Ti8C2N3 (C2/m)

The starting structure is a calculated one from the Alexandria database (agm003353797).

Structure relaxed by r2SCAN in the program VASP. Relaxed separately: PBEsol (Quantum ESPRESSO) and the machine-learned potential PET-OMat-S.

Computing times, on virtual CPUs of a shared Intel Xeon server
Method | k-points | One run
r2SCAN (VASP) | 7×7×7 | not given
r2SCAN (GPAW) | 7×7×7 | 27 min on 8 CPUs
PBEsol (Quantum ESPRESSO) | 7×7×7 | not given
TM (VASP) | 7×7×7 | not given
SCAN (VASP) | 7×7×7 | not given
PET-OMat-S | n/a | under 1 s on 1 CPU
One run is the wall time to compute the 13-atom cell from scratch, at fixed geometry with those k-points, plus any analysis of its bands, orbitals and charges, which differs between methods.

The formation energy's elemental references include diamond-cubic C. The density of states is a broadened average over interpolated bands, and can be 20% or more from the value at the Fermi level itself. The k-mesh alone can make changes of about 3% in the density of states, so its trend here is hardly resolved.

Property | Method and value
Formation energy (eV/atom) | r2SCAN gives −1.360, PBEsol gives −1.339, PET-OMat-S gives −1.231
Volume per atom (Å³) | r2SCAN gives 11.89, PBEsol gives 11.59, PET-OMat-S gives 11.99
Bulk modulus (GPa) | PET-OMat-S gives 172
Density of states within 0.4 eV of E_F (states/eV per atom) | r2SCAN gives 0.51, PBEsol gives 0.50

It has no band gap in r2SCAN, and the states at the Fermi level are mainly Ti d.

At 0 K, PET-OMat-S finds no imaginary vibration in a supercell of 26 atoms.

The crystal is monoclinic (C2/m). Its primitive cell in fractional coordinates:
a, b, c = 6.057, 6.057, 5.179 Å; α, β, γ = 107.19°, 107.19°, 59.92°
C 0.252 0.252 0.5118
C 0.748 0.748 0.4882
N 0 0 0
N 0.7498 0.2502 0.5
N 0.2502 0.7498 0.5
Ti 0.1186 0.1186 0.7436
Ti 0.8814 0.8814 0.2564
Ti 0.3771 0.3771 0.2708
Ti 0.6229 0.6229 0.7292
Ti 0.8834 0.3655 0.2605
Ti 0.1166 0.6345 0.7395
Ti 0.6345 0.1166 0.7395
Ti 0.3655 0.8834 0.2605